Relaxed structures: RuIr

In RuIr, every Ir atom was replaced by Cu or Mo. Each began in the structure of RuIr, and the atoms and the lattice relaxed within its symmetry.

RuIr (P-6m2), relaxed in PBEsol (GPAW):
{"group": "P-6m2", "cell": {"a": 2.705, "c": 4.317}, "sites": [["Ir", "1d", "1/3", "2/3", 0.5], ["Ru", "1a", 0, 0, 0]]}

RuIr (P-6m2), relaxed in r2SCAN (VASP):
{"group": "P-6m2", "cell": {"a": 2.722, "c": 4.342}, "sites": [["Ir", "1d", "1/3", "2/3", 0.5], ["Ru", "1a", 0, 0, 0]]}

RuMo (P-6m2), relaxed in PBEsol (GPAW):
{"group": "P-6m2", "cell": {"a": 2.738, "c": 4.399}, "sites": [["Mo", "1d", "1/3", "2/3", 0.5], ["Ru", "1a", 0, 0, 0]]}

RuMo (P-6m2), held on the lattice of RuIr, relaxed in PBEsol (GPAW):
{"group": "P-6m2", "cell": {"a": 2.705, "c": 4.317}, "sites": [["Mo", "1d", "1/3", "2/3", 0.5], ["Ru", "1a", 0, 0, 0]]}

RuMo (P-6m2), held on the lattice of RuIr, relaxed in r2SCAN (VASP):
{"group": "P-6m2", "cell": {"a": 2.722, "c": 4.342}, "sites": [["Mo", "1d", "1/3", "2/3", 0.5], ["Ru", "1a", 0, 0, 0]]}
